Computed properties of Sn2Ge2SeS5 (P21)

This crystal was derived from SnGeSe3 (P21/c) by replacing 83.3% of the Se by S in an ordered pattern.

VASP relaxed the cell in r2SCAN+rVV10, with PBE PAW potentials (S, Ge_d, Se, Sn_d), a 500 eV cutoff, Gaussian smearing of 0.02 eV. That geometry also served for the hybrid HSE06 (VASP).

Computing times, on virtual CPUs of a shared Intel Xeon server
Method | k-points | One run
r2SCAN+rVV10 (VASP) | 3×2×3 | 4.6 min on 8 CPUs
r2SCAN-L (VASP) | 3×2×3 | 3.7 min on 4 CPUs
HSE12s (VASP) | 2×1×2 | 2.8 min on 12 CPUs
HSE06 (VASP) | 2×1×2 | 4 min on 12 CPUs
One run is the wall time to compute the 20-atom cell from scratch, at fixed geometry with those k-points, plus any analysis of its bands, orbitals and charges, which differs between methods.

The formation energy's elemental references include the S8 molecule.

The crystal is monoclinic (P21). Its primitive cell in extended XYZ format, in Å:
20
Lattice="7.4247 0 0.0126 0 10.1717 0 -1.8109 0 6.6206" pbc="T T T"
Ge 1.452 7.193 3.3
Ge 4.121 2.939 3.323
Ge 5.067 2.108 0.023
Ge 0.588 8.025 6.621
S -1.215 6.881 6.114
S 6.871 3.256 0.543
S 5.924 1.795 3.83
S -0.351 8.342 2.78
S 0.889 5.126 2.757
S 5.63 0.041 0.566
S 2.41 2.162 4.552
S 3.2 7.949 2.098
S 2.298 7.248 5.391
S 3.319 2.864 1.225
Se 4.654 5.136 3.928
Se 0.054 0.05 6.016
Sn 0.368 0.873 1.823
Sn 5.197 9.343 4.8
Sn 6.152 5.959 1.5
Sn -0.488 4.257 5.143

Band gap (eV): r2SCAN+rVV10 gives 1.56, HSE06 gives 2.13
Formation energy (eV/atom): r2SCAN+rVV10 gives −0.482
Volume per atom (Å³): r2SCAN+rVV10 gives 25.01
Harmonic-mean electron mass (m_e): r2SCAN+rVV10 gives 1.003

In r2SCAN+rVV10 the gap is indirect; the valence edge is mainly S p and Sn s; the conduction edge is mainly Ge s and S p.

Its r2SCAN+rVV10 energy of mixing from SnGeSe3 and SnGeS3 in the P21/c structure is +5 meV/atom.